Computed properties of LiCoC4O4 (I-4m2)

LiCoC4O4 was built from CsCoC4O4 (I-4) by replacing Cs by Li.

The geometry is from r2SCAN (VASP, 520 eV cutoff) under symmetry constraints. Values from the hybrid HSE06 (VASP) and PBEsol (Quantum ESPRESSO) follow a separate relaxation.

Computing times, on virtual CPUs of a shared Intel Xeon server
Method | k-points | One run
r2SCAN (VASP) | 6×6×6 | not given
PBEsol (Quantum ESPRESSO) | 6×6×6 | 1.8 min on 4 CPUs
HSE06 (VASP) | 3×3×3 | not given
DD-PBE0 (VASP) | 3×3×3 | not given
One run is the wall time to compute the 10-atom cell from scratch, at fixed geometry with those k-points, plus any analysis of its bands, orbitals and charges, which differs between methods. One run of DD-PBE0 (VASP) leaves out the run for its permittivity. Semilocal runs correct the energies, forces and stresses of HSE06 (VASP) for a coarse k-mesh, and a single run's time leaves them out.

An atom moved by 0.9 Å as the cell relaxed, so its bonds may not be those that it was built with. A machine-learned potential finds that this structure, once disturbed, distorts and gains at least 91 meV per atom. The properties listed below are for a state with no moment on Co. The formation energy's elemental references include diamond-cubic C. The HSE06 k-mesh is coarse, which can put its gap about 0.1 eV off.

The crystal is tetragonal (I-4m2). Its primitive cell in extended XYZ format, in Å:
10
Lattice="3.8405 3.8405 -2.2308 -3.8405 -3.8405 -2.2308 -3.8405 3.8405 2.2308" pbc="T T T"
C -2.469 0 -2.26
C 0 2.469 -2.202
C -1.371 3.841 -0.029
C -3.841 1.371 0.029
O -1.618 0 -1.455
O 0 1.618 -3.007
O -2.223 3.841 0.776
O -3.841 2.223 -0.776
Co 0 3.841 -1.115
Li 0 0 0

At 0 K, the machine-learned potential PET-OMat-S finds it unstable against strain.

Band gap (eV): r2SCAN gives 3.44, HSE06 gives 4.48, PBEsol gives 3.26
Formation energy (eV/atom): r2SCAN gives −0.798, HSE06 gives −0.666, PBEsol gives −0.722
Volume per atom (Å³): r2SCAN gives 13.16, HSE06 gives 13.76, PBEsol gives 13.33
Harmonic-mean electron mass (m_e): r2SCAN gives 1.668

In r2SCAN the gap is indirect; the valence edge is mainly Co d and O p; the conduction edge is mainly C p and Co d. PBEsol+DMFT in the program w2dynamics has no result, as its self-consistent loop didn't settle.

A sample of this composition has been made, with a cell that fits P-43m (Klüfers, 1984).